Relaxed structures: NbNi3

Biaxial strain was applied to NbNi3 in the (010) plane. Positive strain is tensile. The atoms and the rest of the lattice relaxed, so that the only stress is the imposed one.

NbNi3 (Pmmn), relaxed in vdW-DF-cx (SIESTA):
{"group": "Pmmn", "origin": 2, "cell": {"a": 4.204, "b": 5.071, "c": 4.503}, "sites": [["Nb", "2b", 0.25, 0.75, 0.3478], ["Ni", "2a", 0.25, 0.25, 0.3181], ["Ni", "4e", 0.25, 0.5007, 0.8402]]}

NbNi3 (Pmmn), -1.2% biaxial strain in the (010) plane, relaxed in r2SCAN (VASP):
{"group": "Pmmn", "origin": 2, "cell": {"a": 4.166, "b": 5.114, "c": 4.456}, "sites": [["Nb", "2b", 0.25, 0.75, 0.3467], ["Ni", "2a", 0.25, 0.25, 0.3157], ["Ni", "4e", 0.25, 0.5013, 0.8401]]}

NbNi3 (Pmmn), -1.2% biaxial strain in the (010) plane, relaxed in PBEsol (Quantum ESPRESSO):
{"group": "Pmmn", "origin": 2, "cell": {"a": 4.143, "b": 5.095, "c": 4.438}, "sites": [["Nb", "2b", 0.25, 0.75, 0.346], ["Ni", "2a", 0.25, 0.25, 0.3163], ["Ni", "4e", 0.25, 0.5013, 0.8395]]}

NbNi3 (Pmmn), -1.2% biaxial strain in the (010) plane, relaxed in vdW-DF-cx (SIESTA):
{"group": "Pmmn", "origin": 2, "cell": {"a": 4.153, "b": 5.118, "c": 4.449}, "sites": [["Nb", "2b", 0.25, 0.75, 0.3455], ["Ni", "2a", 0.25, 0.25, 0.3173], ["Ni", "4e", 0.25, 0.5008, 0.8389]]}

NbNi3 (Pmmn), +1.2% biaxial strain in the (010) plane, relaxed in r2SCAN (VASP):
{"group": "Pmmn", "origin": 2, "cell": {"a": 4.267, "b": 5.019, "c": 4.565}, "sites": [["Nb", "2b", 0.25, 0.75, 0.3513], ["Ni", "2a", 0.25, 0.25, 0.3176], ["Ni", "4e", 0.25, 0.5005, 0.8426]]}

NbNi3 (Pmmn), +1.2% biaxial strain in the (010) plane, relaxed in PBEsol (Quantum ESPRESSO):
{"group": "Pmmn", "origin": 2, "cell": {"a": 4.244, "b": 5.0, "c": 4.546}, "sites": [["Nb", "2b", 0.25, 0.75, 0.3504], ["Ni", "2a", 0.25, 0.25, 0.3179], ["Ni", "4e", 0.25, 0.5005, 0.8418]]}

NbNi3 (Pmmn), +1.2% biaxial strain in the (010) plane, relaxed in vdW-DF-cx (SIESTA):
{"group": "Pmmn", "origin": 2, "cell": {"a": 4.254, "b": 5.024, "c": 4.557}, "sites": [["Nb", "2b", 0.25, 0.75, 0.3496], ["Ni", "2a", 0.25, 0.25, 0.3207], ["Ni", "4e", 0.25, 0.5007, 0.8412]]}

NbNi3 (Pmmn), +2.4% biaxial strain in the (010) plane, relaxed in r2SCAN (VASP):
{"group": "Pmmn", "origin": 2, "cell": {"a": 4.318, "b": 4.98, "c": 4.619}, "sites": [["Nb", "2b", 0.25, 0.75, 0.3534], ["Ni", "2a", 0.25, 0.25, 0.3176], ["Ni", "4e", 0.25, 0.5002, 0.8433]]}

NbNi3 (Pmmn), +2.4% biaxial strain in the (010) plane, relaxed in PBEsol (Quantum ESPRESSO):
{"group": "Pmmn", "origin": 2, "cell": {"a": 4.294, "b": 4.961, "c": 4.6}, "sites": [["Nb", "2b", 0.25, 0.75, 0.3524], ["Ni", "2a", 0.25, 0.25, 0.3179], ["Ni", "4e", 0.25, 0.5003, 0.8425]]}

NbNi3 (Pmmn), +2.4% biaxial strain in the (010) plane, relaxed in vdW-DF-cx (SIESTA):
{"group": "Pmmn", "origin": 2, "cell": {"a": 4.305, "b": 4.983, "c": 4.611}, "sites": [["Nb", "2b", 0.25, 0.75, 0.352], ["Ni", "2a", 0.25, 0.25, 0.3208], ["Ni", "4e", 0.25, 0.5, 0.8419]]}

NbNi3 (Pmmn), +2.4% biaxial strain in the (010) plane, other dimensions held, relaxed in r2SCAN (VASP):
{"group": "Pmmn", "origin": 2, "cell": {"a": 4.318, "b": 5.063, "c": 4.619}, "sites": [["Nb", "2b", 0.25, 0.75, 0.3522], ["Ni", "2a", 0.25, 0.25, 0.318], ["Ni", "4e", 0.25, 0.5005, 0.8423]]}

NbNi3 (Pmmn), +2.4% biaxial strain in the (010) plane, other dimensions held, relaxed in PBEsol (Quantum ESPRESSO):
{"group": "Pmmn", "origin": 2, "cell": {"a": 4.294, "b": 5.044, "c": 4.6}, "sites": [["Nb", "2b", 0.25, 0.75, 0.3512], ["Ni", "2a", 0.25, 0.25, 0.3184], ["Ni", "4e", 0.25, 0.5005, 0.8415]]}

NbNi3 (Pmmn), +2.4% biaxial strain in the (010) plane, other dimensions held, relaxed in vdW-DF-cx (SIESTA):
{"group": "Pmmn", "origin": 2, "cell": {"a": 4.305, "b": 5.071, "c": 4.611}, "sites": [["Nb", "2b", 0.25, 0.75, 0.3509], ["Ni", "2a", 0.25, 0.25, 0.32], ["Ni", "4e", 0.25, 0.5002, 0.841]]}
